Relaxed structures: TaMnCoAl

Hydrostatic pressure was applied to TaMnCoAl. The atoms and the lattice relaxed at each pressure.

TaMnCoAl (F-43m), relaxed in WC (GPAW):
{"group": "F-43m", "cell": {"a": 5.896}, "sites": [["Al", "4b", 0, 0, 0.5], ["Co", "4d", 0.25, 0.25, 0.75], ["Mn", "4c", 0.25, 0.25, 0.25], ["Ta", "4a", 0, 0, 0]]}

TaMnCoAl (F-43m), at 1.5 GPa, relaxed in r2SCAN (VASP):
{"group": "F-43m", "cell": {"a": 5.888}, "sites": [["Al", "4b", 0, 0, 0.5], ["Co", "4d", 0.25, 0.25, 0.75], ["Mn", "4c", 0.25, 0.25, 0.25], ["Ta", "4a", 0, 0, 0]]}

TaMnCoAl (F-43m), at 1.5 GPa, relaxed in PBEsol (VASP):
{"group": "F-43m", "cell": {"a": 5.864}, "sites": [["Al", "4b", 0, 0, 0.5], ["Co", "4d", 0.25, 0.25, 0.75], ["Mn", "4c", 0.25, 0.25, 0.25], ["Ta", "4a", 0, 0, 0]]}

TaMnCoAl (F-43m), at 1.5 GPa, relaxed in WC (GPAW):
{"group": "F-43m", "cell": {"a": 5.883}, "sites": [["Al", "4b", 0, 0, 0.5], ["Co", "4d", 0.25, 0.25, 0.75], ["Mn", "4c", 0.25, 0.25, 0.25], ["Ta", "4a", 0, 0, 0]]}

TaMnCoAl (F-43m), at 3 GPa, relaxed in r2SCAN (VASP):
{"group": "F-43m", "cell": {"a": 5.875}, "sites": [["Al", "4b", 0, 0, 0.5], ["Co", "4d", 0.25, 0.25, 0.75], ["Mn", "4c", 0.25, 0.25, 0.25], ["Ta", "4a", 0, 0, 0]]}

TaMnCoAl (F-43m), at 3 GPa, relaxed in PBEsol (VASP):
{"group": "F-43m", "cell": {"a": 5.852}, "sites": [["Al", "4b", 0, 0, 0.5], ["Co", "4d", 0.25, 0.25, 0.75], ["Mn", "4c", 0.25, 0.25, 0.25], ["Ta", "4a", 0, 0, 0]]}

TaMnCoAl (F-43m), at 3 GPa, relaxed in WC (GPAW):
{"group": "F-43m", "cell": {"a": 5.87}, "sites": [["Al", "4b", 0, 0, 0.5], ["Co", "4d", 0.25, 0.25, 0.75], ["Mn", "4c", 0.25, 0.25, 0.25], ["Ta", "4a", 0, 0, 0]]}

TaMnCoAl (F-43m), at 4.5 GPa, relaxed in r2SCAN (VASP):
{"group": "F-43m", "cell": {"a": 5.863}, "sites": [["Al", "4b", 0, 0, 0.5], ["Co", "4d", 0.25, 0.25, 0.75], ["Mn", "4c", 0.25, 0.25, 0.25], ["Ta", "4a", 0, 0, 0]]}

TaMnCoAl (F-43m), at 4.5 GPa, relaxed in PBEsol (VASP):
{"group": "F-43m", "cell": {"a": 5.84}, "sites": [["Al", "4b", 0, 0, 0.5], ["Co", "4d", 0.25, 0.25, 0.75], ["Mn", "4c", 0.25, 0.25, 0.25], ["Ta", "4a", 0, 0, 0]]}

TaMnCoAl (F-43m), at 4.5 GPa, relaxed in WC (GPAW):
{"group": "F-43m", "cell": {"a": 5.858}, "sites": [["Al", "4b", 0, 0, 0.5], ["Co", "4d", 0.25, 0.25, 0.75], ["Mn", "4c", 0.25, 0.25, 0.25], ["Ta", "4a", 0, 0, 0]]}
